La2Ir4InGa3 (P-4m2)

The starting structure is a calculated one from the Alexandria database (agm004533598).

We optimised the atoms and lattice with plane-wave r2SCAN in our DFT code, keeping the symmetry. For comparison we relaxed it with PBEsol (our DFT code), the machine-learned potential PET-OMat-S and the hybrid HSE06 (our DFT code).

Computing times, on virtual CPUs of a shared AMD EPYC server
Method | k-points | One run
r2SCAN (our DFT code) | 7×7×3 | 55 s on 1 CPU
r2SCAN (VASP) | 7×7×3 | not given
PBEsol (our DFT code) | 7×7×3 | 29 s on 1 CPU
OFR2 (VASP) | 7×7×3 | not given
SCAN (VASP) | 7×7×3 | not given
HSE06 (our DFT code) | 7×7×3 | 66 s on 6 CPUs
HSE12s (our DFT code) | 7×7×3 | 61 s on 6 CPUs
PET-OMat-S | n/a | under 1 s on 1 CPU
One run is the wall time to compute the 10-atom cell from scratch, at fixed geometry with those k-points, plus any analysis of its bands, orbitals and charges, which differs between methods.

HSE06 tends to make a metal's bands too wide and its moments too large, so a GGA is often nearer to measurement. The density of states is a broadened average over interpolated bands, and can be 20% or more from the value at the Fermi level itself.

data_La2Ir4InGa3
_symmetry_space_group_name_H-M 'P-4m2'
_symmetry_Int_Tables_number 115
_cell_length_a 4.327
_cell_length_b 4.327
_cell_length_c 10.492
_cell_angle_alpha 90
_cell_angle_beta 90
_cell_angle_gamma 90
loop_
_atom_site_label
_atom_site_fract_x
_atom_site_fract_y
_atom_site_fract_z
Ga1 0 0 0.5
Ga2 0.5 0 0.119
In1 0.5 0.5 0.5
La1 0 0.5 0.2329
Ir1 0 0 0
Ir2 0.5 0.5 0
Ir3 0.5 0 0.3564

Formation energy (eV/atom): r2SCAN gives −0.753, PBEsol gives −0.626, PET-OMat-S gives −0.655, HSE06 gives −0.786
Bulk modulus (GPa): PBEsol gives 141, PET-OMat-S gives 125, HSE06 gives 139
Density of states within 0.4 eV of E_F (states/eV per atom): r2SCAN gives 0.45, PBEsol gives 0.49, HSE06 gives 0.36
Shear modulus (GPa): PBEsol gives 36, PET-OMat-S gives 25, HSE06 gives 37

At 0 K, PBEsol finds no imaginary vibration at the zone centre.